Relaxed structures: WMoS2Se2

In WMoS2Se2, one Se atom in 16 (site 1 of 4) was replaced by P, As or Te. All runs used one cell of 48 atoms, in which the atoms and the lattice relaxed.

WMoS2Se2 (P3m1), relaxed in PBE+D3(BJ):
{"group": "P3m1", "cell": {"a": 3.212, "c": 24.884}, "sites": [["Mo", "1a", 0, 0, 0.6249], ["Mo", "1c", "2/3", "1/3", 0.8734], ["S", "1a", 0, 0, 0.3115], ["S", "1a", 0, 0, 0.4365], ["S", "1c", "2/3", "1/3", 0.1944], ["S", "1c", "2/3", "1/3", 0.6864], ["Se", "1a", 0, 0, 0.8051], ["Se", "1a", 0, 0, 0.9416], ["Se", "1c", "2/3", "1/3", 0.0633], ["Se", "1c", "2/3", "1/3", 0.5562], ["W", "1a", 0, 0, 0.1325], ["W", "1c", "2/3", "1/3", 0.374]]}

P substituting for Se (site 1 of 4) in WMoS2Se2 (P3m1), 1 in 16, relaxed in PBE+D3(BJ):
{"group": "P3m1", "cell": {"a": 6.43, "c": 24.656}, "sites": [["Mo", "1a", 0, 0, 0.1286], ["Mo", "1c", "2/3", "1/3", 0.3761], ["Mo", "3d", 0.1649, 0.3298, 0.3754], ["Mo", "3d", 0.5, 0.0001, 0.1285], ["P", "1a", 0, 0, 0.4394], ["S", "1a", 0, 0, 0.3132], ["S", "1a", 0, 0, 0.8048], ["S", "1c", "2/3", "1/3", 0.5613], ["S", "1c", "2/3", "1/3", 0.687], ["S", "3d", 0.1658, 0.3317, 0.5611], ["S", "3d", 0.1669, 0.3337, 0.6871], ["S", "3d", 0.5, 0, 0.8048], ["S", "3d", 0.5013, 0.0027, 0.3145], ["Se", "1a", 0, 0, 0.9369], ["Se", "1c", "2/3", "1/3", 0.0597], ["Se", "1c", "2/3", "1/3", 0.1973], ["Se", "3d", 0, 0.5, 0.9369], ["Se", "3d", 0.0008, 0.5004, 0.4447], ["Se", "3d", 0.1666, 0.3332, 0.0598], ["Se", "3d", 0.1668, 0.3335, 0.1973], ["W", "1a", 0, 0, 0.6243], ["W", "1c", "2/3", "1/3", 0.8672], ["W", "3d", 0.0004, 0.5002, 0.624], ["W", "3d", "1/6", 0.3333, 0.8672]]}

As substituting for Se (site 1 of 4) in WMoS2Se2 (P3m1), 1 in 16, relaxed in PBE+D3(BJ):
{"group": "P3m1", "cell": {"a": 6.436, "c": 24.68}, "sites": [["As", "1a", 0, 0, 0.4443], ["Mo", "1a", 0, 0, 0.1287], ["Mo", "1c", "2/3", "1/3", 0.3741], ["Mo", "3d", 0.1662, 0.3325, 0.3734], ["Mo", "3d", 0.5, 0, 0.1287], ["S", "1a", 0, 0, 0.3128], ["S", "1a", 0, 0, 0.8053], ["S", "1c", "2/3", "1/3", 0.562], ["S", "1c", "2/3", "1/3", 0.6875], ["S", "3d", 0, 0.5, 0.8053], ["S", "3d", 0.1663, 0.3326, 0.5618], ["S", "3d", 0.1667, 0.3335, 0.6876], ["S", "3d", 0.5013, 0.0026, 0.313], ["Se", "1a", 0, 0, 0.9372], ["Se", "1c", "2/3", "1/3", 0.06], ["Se", "1c", "2/3", "1/3", 0.1972], ["Se", "3d", 0, 0.5, 0.9372], ["Se", "3d", 0.0006, 0.5003, 0.443], ["Se", "3d", 0.1666, 0.3333, 0.06], ["Se", "3d", 0.1667, 0.3334, 0.1972], ["W", "1a", 0, 0, 0.6248], ["W", "1c", "2/3", "1/3", 0.8676], ["W", "3d", 0.0003, 0.5001, 0.6247], ["W", "3d", 0.1667, 0.3333, 0.8676]]}

Te substituting for Se (site 1 of 4) in WMoS2Se2 (P3m1), 1 in 16, relaxed in PBE+D3(BJ):
{"group": "P3m1", "cell": {"a": 6.436, "c": 24.99}, "sites": [["Mo", "1a", 0, 0, 0.1258], ["Mo", "1c", "2/3", "1/3", 0.3731], ["Mo", "3d", 0, 0.5, 0.1258], ["Mo", "3d", 0.1682, 0.3364, 0.3726], ["S", "1a", 0, 0, 0.3125], ["S", "1a", 0, 0, 0.8065], ["S", "1c", "2/3", "1/3", 0.5654], ["S", "1c", "2/3", "1/3", 0.69], ["S", "3d", 0, 0.5, 0.8065], ["S", "3d", 0.1665, 0.333, 0.6899], ["S", "3d", 0.1673, 0.3345, 0.5657], ["S", "3d", 0.5006, 0.0013, 0.3115], ["Se", "1a", 0, 0, 0.9368], ["Se", "1c", "2/3", "1/3", 0.058], ["Se", "1c", "2/3", "1/3", 0.1936], ["Se", "3d", 0.0001, 0.5001, 0.4414], ["Se", "3d", 0.1666, 0.3333, 0.1937], ["Se", "3d", 0.1667, 0.3333, 0.058], ["Se", "3d", 0.5, 0, 0.9368], ["Te", "1a", 0, 0, 0.4501], ["W", "1a", 0, 0, 0.6276], ["W", "1c", "2/3", "1/3", 0.868], ["W", "3d", 0.1667, 0.3333, 0.868], ["W", "3d", 0.5002, 0.0003, 0.6278]]}
